PdNiSi4 (R-3m)

This crystal was built from RuNiSi4 (R-3m; itself made from CoSi2 by substitution) by replacing Ru by Pd.

PBEsol: plane-wave DFT (VASP), gave the structure
PET-OMat-S: machine-learned potential, relaxed for itself

Computing times, on virtual CPUs of a shared server
Method | k-points | One run
PBEsol (VASP) | 12×12×12 | 3.3 min on 1 CPU
r2SCAN (VASP) | 12×12×12 | 6.3 min on 4 CPUs
PET-OMat-S | n/a | under 1 s on 1 CPU
One run is the wall time to compute the 6-atom cell from scratch, at fixed geometry with those k-points, plus any analysis of its bands, orbitals and charges, which differs between methods.

The density of states is a broadened average over interpolated bands, and can be 20% or more from the value at the Fermi level itself. The properties listed below are for a state with no moment on Ni.

The crystal is trigonal, R-3m (No. 166, hexagonal axes), with a = 3.932 Å, c = 19.484 Å. Its sites are Si 6c (0, 0, 0.1191), 6c (0, 0, 0.3712); Ni 3a (0, 0, 0); Pd 3b (0, 0, 1/2).

Property | Method and value
Formation energy (eV/atom) | PBEsol gives −0.346, PET-OMat-S gives −0.261
Volume per atom (Å³) | PBEsol gives 14.49, PET-OMat-S gives 14.84
Bulk modulus (GPa) | PET-OMat-S gives 132
Density of states at E_F (states/eV per atom) | PBEsol gives 0.34

It has no band gap in PBEsol.

At 0 K, PET-OMat-S finds no imaginary vibration in a supercell of 24 atoms.